Relaxed structures from a DFT study of C on Si's site in HfSiO4 (I41/amd)

They can include metastable forms and reference structures, such as a clean host or a free molecule. Learned potentials proposed many of the starting structures, and made any amorphous part.

A periodic cell (CHf16O64Si15, charge -1, net moment 1 μB), relaxed in DD-RSH-CAM:
96
Lattice="6.5812 -6.5812 5.9708 6.5812 6.5812 5.9708 -6.5812 -6.5812 5.9708" pbc="T T T"
O -1.217 -1.672 2.647
O 1.218 -1.672 2.647
Si 0 -1.638 3.699
Hf 3.258 1.658 3.692
O 3.289 -2.855 4.137
O 3.281 -0.438 4.134
O 0.001 -2.845 4.788
O 0.001 -0.426 4.771
Hf -0.001 -4.958 5.201
Si 3.294 -1.646 5.207
O -2.078 -4.955 5.644
O 2.079 -4.956 5.643
O -4.478 -4.922 5.632
O 4.478 -4.922 5.631
O 2.083 1.627 5.606
O 4.485 1.632 5.614
O 4.492 -1.655 6.296
O 2.086 -1.647 6.273
Si -3.291 -4.942 6.712
Si 3.292 -4.942 6.711
Hf 0 -1.665 6.675
Hf 6.582 -1.676 6.745
Si 3.288 1.634 6.692
Hf 6.582 4.981 6.666
O 6.581 -6.288 6.947
O 0.001 -6.168 7.14
O 0.001 -3.76 7.113
O 6.581 0.398 7.133
O 6.581 2.798 7.107
O 6.582 -3.791 7.364
O -3.308 -6.139 7.797
O 3.309 -6.139 7.797
O -3.279 -3.732 7.783
O 3.279 -3.733 7.783
O 3.287 0.428 7.765
O 3.279 2.838 7.768
Hf -3.305 -8.24 8.197
Hf 3.306 -8.24 8.2
Si 0 -4.955 8.204
Hf 3.293 -1.645 8.194
Si 6.582 1.62 8.197
C 6.581 -4.171 8.647
O -1.211 -1.713 8.571
O 1.211 -1.713 8.571
O 5.368 -1.63 8.639
O 7.795 -1.63 8.639
O -1.205 -8.287 8.661
O 1.205 -8.287 8.661
O -1.216 -4.955 9.269
O 1.217 -4.955 9.269
O 5.489 -4.718 9.252
O 7.674 -4.718 9.253
O 5.372 1.629 9.273
O 7.791 1.629 9.273
Si 0 -1.723 9.637
Si 0 -8.303 9.75
Hf 3.324 -4.923 9.665
Si 6.581 -1.684 9.713
Hf 3.269 1.641 9.693
Hf 9.894 1.641 9.691
O 3.293 -9.437 10.108
O 3.301 -7.019 10.104
O 3.306 -2.853 10.108
O 9.857 -2.852 10.108
O 3.285 -0.447 10.107
O 9.879 -0.447 10.107
O 0 -0.496 10.648
O 0 -2.912 10.719
O 0 -7.06 10.783
O 6.582 -0.447 10.767
O 0 -9.477 10.879
O 6.582 -2.821 10.872
Si 3.288 -8.227 11.178
Hf 0.001 -4.961 11.197
Hf 6.581 -4.931 11.2
Si 3.304 -1.649 11.186
Si 9.86 -1.649 11.187
Hf 0.001 -11.68 11.366
O 4.499 -4.954 11.578
O 2.096 -4.95 11.586
O 4.496 -8.228 12.243
O 2.09 -8.236 12.266
O 2.103 -1.674 12.251
O 11.06 -1.674 12.252
O 4.5 -1.634 12.276
O 8.663 -1.634 12.277
Si 3.294 -4.948 12.664
Hf 6.581 -1.667 12.715
O 6.582 -6.173 13.102
O 6.582 -3.768 13.122
O 3.295 -6.154 13.736
O 3.303 -3.743 13.739
Hf 3.289 -8.226 14.162
Si 6.582 -4.977 14.204
O 5.353 -4.974 15.239
O 7.81 -4.974 15.238

A periodic cell (CHf16O64Si15, charge -2), relaxed in DD-RSH-CAM:
96
Lattice="6.5812 -6.5812 5.9708 6.5812 6.5812 5.9708 -6.5812 -6.5812 5.9708" pbc="T T T"
O -1.215 -1.689 2.644
O 1.216 -1.689 2.644
Si 0 -1.681 3.704
Hf 3.209 1.676 3.695
O 3.279 -2.854 4.133
O 3.254 -0.432 4.123
O 0 -2.893 4.778
O 0.001 -0.464 4.77
Hf -0.001 -5.097 5.162
Si 3.28 -1.639 5.195
O -2.079 -4.98 5.638
O 2.079 -4.98 5.637
O -4.477 -4.905 5.64
O 4.477 -4.905 5.64
O 2.086 1.612 5.626
O 4.485 1.645 5.609
O 2.081 -1.651 6.269
O 4.485 -1.635 6.264
Si -3.286 -4.937 6.713
Si 3.286 -4.937 6.712
Hf 0 -1.703 6.674
Hf 6.582 -1.653 6.722
Si 3.296 1.637 6.694
Hf 6.582 4.98 6.671
O 6.581 -6.283 6.973
O 0.001 -6.18 7.122
O 0.001 -3.775 7.105
O 6.581 0.421 7.091
O 6.581 2.807 7.114
O 6.582 -3.705 7.374
O -3.329 -6.131 7.798
O 3.329 -6.13 7.798
O -3.271 -3.724 7.776
O 3.272 -3.724 7.776
O 3.289 0.434 7.766
O 3.288 2.841 7.77
Hf -3.306 -8.235 8.195
Hf 3.307 -8.234 8.197
Si 0 -4.963 8.194
Hf 3.31 -1.634 8.183
Si 6.582 1.61 8.185
O -1.213 -1.716 8.579
O 1.213 -1.716 8.578
O 5.339 -1.573 8.593
O 7.825 -1.573 8.593
O -1.214 -8.282 8.663
O 1.214 -8.282 8.662
C 6.582 -3.843 8.76
O -1.219 -4.96 9.258
O 1.22 -4.96 9.257
O 5.48 -4.615 9.313
O 7.683 -4.615 9.312
O 5.372 1.597 9.26
O 7.791 1.597 9.261
Si 6.581 -2.005 9.606
Si 0 -1.71 9.641
Si 0 -8.302 9.736
Hf 3.373 -4.905 9.668
Hf 3.265 1.639 9.692
Hf 9.899 1.639 9.689
O 3.303 -9.436 10.104
O 3.328 -7.013 10.094
O 3.316 -2.84 10.112
O 9.847 -2.84 10.112
O 3.267 -0.435 10.112
O 9.897 -0.436 10.112
O 0 -2.902 10.722
O 6.582 -0.587 10.719
O 0 -0.487 10.663
O 0 -7.051 10.759
O 0 -9.474 10.863
O 6.582 -2.881 11.007
Si 3.302 -8.221 11.165
Hf 0.001 -4.956 11.175
Hf 6.581 -4.956 11.209
Si 3.3 -1.637 11.186
Si 9.864 -1.637 11.187
Hf 0.001 -11.663 11.42
O 4.496 -4.969 11.598
O 2.096 -4.936 11.58
O 2.097 -8.216 12.234
O 4.501 -8.232 12.239
O 2.094 -1.67 12.248
O 11.069 -1.67 12.249
O 4.48 -1.622 12.29
O 8.684 -1.622 12.291
Si 3.285 -4.944 12.666
Hf 6.581 -1.684 12.689
O 6.582 -6.202 13.119
O 6.582 -3.788 13.174
O 3.293 -6.148 13.737
O 3.294 -3.74 13.741
Hf 3.271 -8.215 14.151
Si 6.582 -5.006 14.224
O 5.348 -4.995 15.253
O 7.816 -4.995 15.253

A periodic cell (CHf16O64Si15, charge +1, net moment 1 μB), relaxed in DD-RSH-CAM:
96
Lattice="6.5812 -6.5812 5.9708 6.5812 6.5812 5.9708 -6.5812 -6.5812 5.9708" pbc="T T T"
O -1.205 -1.664 2.662
O 1.207 -1.663 2.663
Si 0.001 -1.657 3.74
Hf 3.306 1.638 3.69
O 3.297 -2.854 4.146
O 3.289 -0.441 4.14
O 0.001 -2.859 4.815
O 0.001 -0.452 4.811
Hf 0.001 -4.942 5.226
Si 3.295 -1.646 5.22
O -2.107 -4.936 5.627
O 2.109 -4.936 5.627
O 2.08 1.644 5.565
O 4.491 1.653 5.619
O -4.536 -4.911 5.676
O 4.538 -4.911 5.676
O 2.092 -1.652 6.301
O 4.505 -1.644 6.298
Si -3.301 -4.935 6.714
Si 3.302 -4.935 6.714
Hf 0.001 -1.641 6.722
Hf 6.582 -1.513 6.731
Si 3.272 1.648 6.679
Hf 6.582 4.952 6.768
O 0.001 -6.148 7.135
O 0.001 -3.734 7.131
O 6.582 0.49 7.12
O 6.582 2.884 7.131
O 6.581 -6.048 7.322
O 6.582 -3.863 7.456
O -3.268 -6.14 7.789
O 3.27 -6.14 7.789
O -3.301 -3.733 7.797
O 3.303 -3.733 7.797
O 3.273 0.448 7.763
O 3.266 2.847 7.765
Hf -3.279 -8.234 8.206
Hf 3.28 -8.234 8.206
Si 0.001 -4.939 8.201
Hf 3.279 -1.631 8.207
Si 6.582 1.689 8.213
C 6.582 -5.113 8.315
O -1.201 -1.622 8.645
O 1.203 -1.622 8.644
O 5.382 -1.613 8.603
O 7.782 -1.614 8.603
O -1.2 -8.257 8.652
O 1.201 -8.257 8.652
O 5.509 -5.036 9.127
O 7.655 -5.036 9.125
O -1.203 -4.927 9.282
O 1.205 -4.926 9.282
O 5.374 1.658 9.275
O 7.79 1.658 9.275
Si 0.001 -8.251 9.736
Hf 3.278 -4.943 9.661
Si 0.001 -1.623 9.722
Si 6.582 -1.648 9.691
Hf 3.291 1.65 9.68
Hf 9.874 1.65 9.68
O 3.286 -9.436 10.116
O 3.294 -7.022 10.111
O 3.307 -2.847 10.108
O 9.858 -2.847 10.108
O 3.285 -0.431 10.118
O 9.879 -0.432 10.118
O 6.582 -2.871 10.739
O 0.001 -7.013 10.785
O 0.001 -2.831 10.785
O 0.001 -0.424 10.832
O 6.582 -0.449 10.774
O 0.001 -9.429 10.871
Hf 0.001 -11.536 11.176
Si 3.288 -8.227 11.19
Hf 0.001 -4.895 11.18
Hf 6.582 -4.948 11.161
Si 3.291 -1.643 11.192
Si 9.873 -1.643 11.192
O 4.503 -4.937 11.537
O 2.092 -4.929 11.59
O 2.078 -8.225 12.268
O 4.491 -8.233 12.271
O 2.085 -1.631 12.274
O 4.5 -1.646 12.267
O 8.664 -1.646 12.267
O 11.079 -1.632 12.274
Si 3.31 -4.933 12.65
Hf 6.582 -1.658 12.692
O 6.582 -6.136 13.092
O 6.582 -3.738 13.089
O 3.31 -6.134 13.734
O 3.316 -3.734 13.736
Hf 3.304 -8.212 14.178
Si 6.582 -4.936 14.169
O 5.387 -4.937 15.263
O 7.778 -4.937 15.263

A periodic cell (CHf16O64Si15, charge +1, atomic moments summing to 0.8 μB), relaxed in r2SCAN:
96
Lattice="6.5812 -6.5812 5.9708 6.5812 6.5812 5.9708 -6.5812 -6.5812 5.9708" pbc="T T T"
O 1.223 -1.672 2.648
O -1.2 -1.619 2.645
Si 0.012 -1.64 3.737
Hf 3.31 1.636 3.69
O 3.285 -0.437 4.14
O 3.305 -2.874 4.152
O -0.004 -2.869 4.805
O 0.054 -0.434 4.821
Hf 0.01 -4.947 5.217
Si 3.302 -1.655 5.229
O 2.067 1.636 5.538
O -4.495 -4.946 5.619
O -2.06 -4.946 5.62
O 2.099 -4.946 5.639
O 4.494 1.636 5.622
O 4.553 -4.945 5.673
O 2.087 -1.669 6.313
O 4.524 -1.665 6.309
Si -3.271 -4.946 6.693
Si 3.314 -4.946 6.726
Hf 0.009 -1.653 6.718
Hf 6.596 -1.615 6.749
Si 3.256 1.636 6.678
Hf 6.596 4.886 6.749
O -0.017 -6.166 7.124
O -0.016 -3.726 7.124
O 6.582 0.423 7.127
O 6.582 2.849 7.128
O 6.743 -6.023 7.234
O 6.746 -3.867 7.233
O -3.287 -6.157 7.786
O 3.286 -6.158 7.811
O -3.286 -3.735 7.787
O 3.288 -3.735 7.813
O 3.258 0.421 7.763
O 3.258 2.85 7.765
C 7.052 -4.945 7.888
Hf -3.278 -8.242 8.212
Hf 3.287 -8.236 8.215
Si -0.044 -4.946 8.189
Hf 3.287 -1.655 8.214
Si 6.583 1.635 8.215
O -1.213 -8.253 8.641
O 1.214 -8.25 8.637
O 5.383 -1.69 8.614
O -1.212 -1.64 8.64
O 1.215 -1.64 8.638
O 7.806 -1.638 8.62
O 7.664 -4.945 9.021
O -1.252 -4.946 9.281
O 1.148 -4.947 9.288
O 5.359 1.635 9.274
O 7.798 1.633 9.293
O 5.221 -4.964 9.599
Si 0.002 -8.247 9.723
Hf 3.178 -4.945 9.69
Si 6.594 -1.671 9.707
Si 0.002 -1.645 9.723
Hf 3.296 1.635 9.68
Hf 9.868 1.635 9.712
O 3.309 -9.456 10.107
O 3.248 -7.022 10.125
O 3.253 -2.87 10.123
O 9.868 -2.873 10.11
O 3.311 -0.436 10.107
O 9.889 -0.436 10.123
O 0.004 -9.452 10.837
O -0.003 -7.021 10.795
O -0.004 -2.872 10.794
O 6.628 -2.881 10.787
O 0.002 -0.441 10.838
O 6.576 -0.445 10.777
Hf 0.01 -11.528 11.142
Si 3.289 -8.241 11.196
Hf -0.028 -4.946 11.19
Hf 6.56 -4.947 11.212
Si 3.29 -1.651 11.195
Si 9.883 -1.656 11.2
O 2.056 -4.946 11.606
O 4.523 -4.938 11.672
O 2.074 -8.258 12.282
O 4.511 -8.225 12.274
O 4.509 -1.668 12.276
O 2.073 -1.637 12.28
O 8.667 -1.644 12.282
O 11.105 -1.646 12.282
Si 3.259 -4.946 12.7
Hf 6.59 -1.658 12.689
O 6.588 -6.161 13.1
O 6.593 -3.73 13.102
O 3.269 -6.163 13.773
O 3.265 -3.73 13.775
Hf 3.304 -8.231 14.183
Si 6.578 -4.946 14.174
O 5.365 -4.944 15.26
O 7.789 -4.948 15.262
